Crystal record: Cd2BiPSe6 (Cmc21)

This crystal was derived from Ca2BiAsO6 (Cmc21) by replacing As by P, then replacing Ca by Cd, then replacing O by Se.

The geometry is from PBEsol (VASP, 520 eV cutoff) under symmetry constraints. Single-point runs followed with the hybrid HSE06 (VASP), r2SCAN (GPAW) and the hybrid B3LYP (VASP).

Computing times, on virtual CPUs of a shared Intel Xeon server
Method | k-points | One run
PBEsol (VASP) | 3×3×3 | not given
r2SCAN (GPAW) | 3×3×3 | 6.8 min on 8 CPUs
B3LYP (VASP) | 2×2×2 | not given
HSE06 (VASP) | 2×2×2 | not given
One run is the wall time to compute the 20-atom cell from scratch, at fixed geometry with those k-points, plus any analysis of its bands, orbitals and charges, which differs between methods.

The B3LYP k-mesh misses a band edge, which was reached by a step of 0.08 eV along the PBEsol bands. Spin-orbit coupling is left out of the properties listed below, though the crystal holds Bi. The formation energy's elemental references include orthorhombic P. B3LYP is a global hybrid with parameters that were fitted to molecules.

The crystal is orthorhombic, Cmc21 (No. 36), with a = 11.130 Å, b = 13.704 Å, c = 7.101 Å. Its sites are Se 4a (0, 0.0003, 0.635), 4a (0, 0.2074, 0.281), 8b (0.3438, 0.0096, 0.210), 8b (0.3400, 0.2701, 0.233); Cd 8b (0.3074, 0.4227, 0.453); P 4a (0, 0.1674, 0.580); Bi 4a (0, 0.6104, 0.455). Cd has 4 Se at 2.63 to 2.72 Å; Bi has 7 Se at 2.82 to 3.41 Å; P has 4 Se at 2.19 to 2.32 Å.

Band gap (eV): PBEsol gives 0.77, HSE06 gives 1.46, r2SCAN gives 1.06, B3LYP gives 1.87
Formation energy (eV/atom): PBEsol gives −0.221
Volume per atom (Å³): PBEsol gives 27.08
Harmonic-mean electron mass (m_e): PBEsol gives 0.698

In PBEsol the gap is nearly direct; the valence edge is mainly Se p; the conduction edge is mainly Bi p and Se p. The machine-learned potential SevenNet-0+D3(BJ) has no result, as it relaxes the crystal to another structure.